Relaxed structures: Pd4Au4Ag

Films of Pd4Au4Ag with (100) faces were cut to different thicknesses. Each has the bulk's composition, and bare surfaces. Indices refer to the conventional cell of the ordered crystal (I4/mmm). The in-plane lattice was held at the bulk's, and all atoms relaxed.

Pd4Au4Ag (I4/mmm), relaxed in PBEsol:
{"group": "I4/mmm", "cell": {"a": 8.439, "c": 3.994}, "sites": [["Ag", "2a", 0, 0, 0], ["Au", "8h", 0.1681, 0.1681, 0.5], ["Pd", "8i", 0, 0.3372, 0]]}

The (100) surface of Pd4Au4Ag (I4/mmm), 4.2 Å film, relaxed in r2SCAN:
9
Lattice="8.4973 0 0 0 4.0561 0 0 0 15.8367" pbc="T T F"
Au 2.8 0 6.511
Au 5.697 0 6.511
Pd 0 0 6.619
Pd 1.381 2.028 7.918
Ag 4.249 2.028 7.918
Pd 7.117 2.028 7.918
Pd 0 0 9.218
Au 2.8 0 9.325
Au 5.697 0 9.325

The (100) surface of Pd4Au4Ag (I4/mmm), 4.2 Å film, relaxed in PBEsol:
9
Lattice="8.439 0 0 0 3.9944 0 0 0 15.8367" pbc="T T F"
Au 2.783 0 6.524
Au 5.656 0 6.524
Pd 0 0 6.626
Pd 1.368 1.997 7.918
Ag 4.22 1.997 7.918
Pd 7.071 1.997 7.918
Pd 0 0 9.211
Au 2.783 0 9.312
Au 5.656 0 9.312

The (100) surface of Pd4Au4Ag (I4/mmm), 8.4 Å film, relaxed in r2SCAN:
18
Lattice="8.4973 0 0 0 4.0561 0 0 0 20.0563" pbc="T T F"
Au 2.771 0 6.509
Au 5.726 0 6.509
Pd 0 0 6.616
Ag 4.249 2.028 7.793
Pd 1.377 2.028 7.874
Pd 7.121 2.028 7.874
Pd 0 0 9.323
Au 2.823 0 9.331
Au 5.675 0 9.331
Au 1.426 2.028 10.725
Pd 4.249 2.028 10.733
Au 7.071 2.028 10.725
Pd 2.872 0 12.182
Pd 5.625 0 12.182
Ag 0 0 12.263
Pd 4.249 2.028 13.44
Au 1.478 2.028 13.548
Au 7.02 2.028 13.548

The (100) surface of Pd4Au4Ag (I4/mmm), 8.4 Å film, relaxed in PBEsol:
18
Lattice="8.439 0 0 0 3.9944 0 0 0 20.0563" pbc="T T F"
Au 2.761 0 6.534
Au 5.678 0 6.534
Pd 0 0 6.642
Ag 4.22 1.997 7.823
Pd 1.365 1.997 7.89
Pd 7.074 1.997 7.89
Pd 0 0 9.327
Au 2.802 0 9.332
Au 5.637 0 9.332
Au 1.417 1.997 10.725
Pd 4.22 1.997 10.73
Au 7.022 1.997 10.725
Ag 0 0 12.233
Pd 2.854 0 12.166
Pd 5.585 0 12.166
Pd 4.22 1.997 13.414
Au 1.459 1.997 13.522
Au 6.98 1.997 13.522

The (100) surface of Pd4Au4Ag (I4/mmm), 12.7 Å film, relaxed in r2SCAN:
27
Lattice="8.4973 0 0 0 4.0561 0 0 0 24.2758" pbc="T T F"
Au 2.775 0 6.528
Au 5.723 0 6.528
Pd 0 0 6.6
Ag 4.249 2.028 7.803
Pd 1.377 2.028 7.855
Pd 7.12 2.028 7.855
Pd 0 0 9.286
Au 2.825 0 9.337
Au 5.673 0 9.337
Au 1.427 2.028 10.708
Pd 4.249 2.028 10.743
Au 7.07 2.028 10.708
Ag 0 0 12.138
Pd 2.862 0 12.138
Pd 5.635 0 12.138
Pd 4.249 2.028 13.532
Au 1.427 2.028 13.567
Au 7.07 2.028 13.567
Au 2.825 0 14.939
Au 5.673 0 14.939
Pd 0 0 14.99
Pd 1.377 2.028 16.421
Pd 7.12 2.028 16.421
Ag 4.249 2.028 16.473
Pd 0 0 17.675
Au 2.775 0 17.748
Au 5.723 0 17.748

The (100) surface of Pd4Au4Ag (I4/mmm), 12.7 Å film, relaxed in PBEsol:
27
Lattice="8.439 0 0 0 3.9944 0 0 0 24.2758" pbc="T T F"
Pd 0 0 6.642
Au 2.765 0 6.564
Au 5.674 0 6.564
Ag 4.22 1.997 7.845
Pd 1.367 1.997 7.886
Pd 7.072 1.997 7.886
Pd 0 0 9.307
Au 2.805 0 9.352
Au 5.634 0 9.352
Au 1.418 1.997 10.72
Au 7.021 1.997 10.72
Pd 4.22 1.997 10.757
Ag 0 0 12.138
Pd 2.843 0 12.138
Pd 5.596 0 12.138
Pd 4.22 1.997 13.519
Au 1.418 1.997 13.556
Au 7.021 1.997 13.556
Au 2.805 0 14.924
Au 5.634 0 14.924
Pd 0 0 14.969
Pd 1.367 1.997 16.39
Ag 4.22 1.997 16.431
Pd 7.072 1.997 16.39
Pd 0 0 17.633
Au 2.765 0 17.712
Au 5.674 0 17.712

The (100) surface of Pd4Au4Ag (I4/mmm), 16.9 Å film, relaxed in r2SCAN:
36
Lattice="8.4973 0 0 0 4.0561 0 0 0 28.4954" pbc="T T F"
Au 2.779 0 6.505
Au 5.718 0 6.505
Pd 0 0 6.6
Pd 1.38 2.028 7.843
Ag 4.249 2.028 7.781
Pd 7.117 2.028 7.843
Pd 0 0 9.278
Au 2.823 0 9.316
Au 5.674 0 9.316
Au 1.429 2.028 10.702
Pd 4.249 2.028 10.72
Au 7.068 2.028 10.702
Ag 0 0 12.132
Pd 2.862 0 12.123
Pd 5.635 0 12.123
Pd 4.249 2.028 13.502
Au 1.428 2.028 13.562
Au 7.07 2.028 13.562
Au 2.821 0 14.934
Au 5.676 0 14.934
Pd 0 0 14.993
Pd 1.387 2.028 16.372
Ag 4.249 2.028 16.364
Pd 7.111 2.028 16.372
Pd 0 0 17.776
Au 2.819 0 17.793
Au 5.678 0 17.793
Au 1.425 2.028 19.179
Pd 4.249 2.028 19.217
Au 7.072 2.028 19.179
Ag 0 0 20.715
Pd 2.869 0 20.652
Pd 5.629 0 20.652
Pd 4.249 2.028 21.896
Au 1.47 2.028 21.991
Au 7.028 2.028 21.991

The (100) surface of Pd4Au4Ag (I4/mmm), 16.9 Å film, relaxed in PBEsol:
36
Lattice="8.439 0 0 0 3.9944 0 0 0 28.4954" pbc="T T F"
Au 2.767 0 6.553
Au 5.672 0 6.553
Pd 0 0 6.651
Ag 4.22 1.997 7.836
Pd 1.368 1.997 7.887
Pd 7.071 1.997 7.887
Pd 0 0 9.311
Au 2.805 0 9.344
Au 5.634 0 9.344
Au 1.419 1.997 10.727
Pd 4.22 1.997 10.748
Au 7.02 1.997 10.727
Ag 0 0 12.145
Pd 2.846 0 12.137
Pd 5.593 0 12.137
Pd 4.22 1.997 13.509
Au 1.417 1.997 13.563
Au 7.022 1.997 13.563
Au 2.802 0 14.932
Au 5.637 0 14.932
Pd 0 0 14.987
Pd 1.374 1.997 16.359
Ag 4.22 1.997 16.35
Pd 7.065 1.997 16.359
Pd 0 0 17.747
Au 2.801 0 17.768
Au 5.638 0 17.768
Au 1.415 1.997 19.152
Pd 4.22 1.997 19.184
Au 7.024 1.997 19.152
Pd 2.851 0 20.608
Pd 5.588 0 20.608
Ag 0 0 20.66
Pd 4.22 1.997 21.845
Au 1.452 1.997 21.942
Au 6.987 1.997 21.942
